Relaxed structures: Mg2SnGeO4

A uniaxial stress strained Mg2SnGeO4 along [100]. Positive strain is tensile. Indices refer to the conventional cell of the ordered crystal (Cm). The atoms and the rest of the lattice relaxed, so that the only stress is the imposed one.

Mg2SnGeO4 (Cm), -1% uniaxial strain along [100], relaxed in rev-vdW-DF2 (VASP):
{"group": "Cm", "cell": {"a": 4.339, "b": 4.328, "c": 11.035, "beta": 90.94}, "sites": [["Ge", "2a", 0.3082, 0, 0.7556], ["Mg", "2a", 0.4033, 0.5, 0.3011], ["Mg", "2a", 0.4117, 0, 0.486], ["O", "2a", 0.3845, 0, 0.9375], ["O", "2a", 0.3881, 0.5, 0.809], ["O", "2a", 0.4027, 0, 0.2951], ["O", "2a", 0.4102, 0.5, 0.4887], ["Sn", "2a", 0.3744, 0.5, 0.0101]]}

Mg2SnGeO4 (Cm), -2% uniaxial strain along [100], relaxed in rev-vdW-DF2 (VASP):
{"group": "Cm", "cell": {"a": 4.295, "b": 4.343, "c": 11.059, "beta": 90.86}, "sites": [["Ge", "2a", 0.1889, 0.5, 0.2443], ["Mg", "2a", 0.0898, 0.5, 0.5141], ["Mg", "2a", 0.0974, 0, 0.6991], ["O", "2a", 0.0909, 0, 0.5116], ["O", "2a", 0.098, 0.5, 0.705], ["O", "2a", 0.113, 0, 0.1908], ["O", "2a", 0.1157, 0.5, 0.0625], ["Sn", "2a", 0.1231, 0, 0.9895]]}

Mg2SnGeO4 (Cm), -3% uniaxial strain along [100], relaxed in rev-vdW-DF2 (VASP):
{"group": "Cm", "cell": {"a": 4.251, "b": 4.36, "c": 11.089, "beta": 90.76}, "sites": [["Ge", "2a", 0.1857, 0.5, 0.2444], ["Mg", "2a", 0.091, 0.5, 0.5142], ["Mg", "2a", 0.0979, 0, 0.6991], ["O", "2a", 0.0919, 0, 0.5118], ["O", "2a", 0.0984, 0.5, 0.705], ["O", "2a", 0.1142, 0, 0.1906], ["O", "2a", 0.1161, 0.5, 0.0626], ["Sn", "2a", 0.1216, 0, 0.9893]]}

Mg2SnGeO4 (Cm), -3% uniaxial strain along [100], other dimensions held, relaxed in rev-vdW-DF2 (VASP):
{"group": "Cm", "cell": {"a": 4.254, "b": 4.312, "c": 11.006, "beta": 90.94}, "sites": [["Ge", "2a", 0.1873, 0.5, 0.2457], ["Mg", "2a", 0.0901, 0.5, 0.5133], ["Mg", "2a", 0.0985, 0, 0.6998], ["O", "2a", 0.0912, 0, 0.5111], ["O", "2a", 0.099, 0.5, 0.7058], ["O", "2a", 0.1147, 0, 0.1912], ["O", "2a", 0.1156, 0.5, 0.0622], ["Sn", "2a", 0.1205, 0, 0.9878]]}
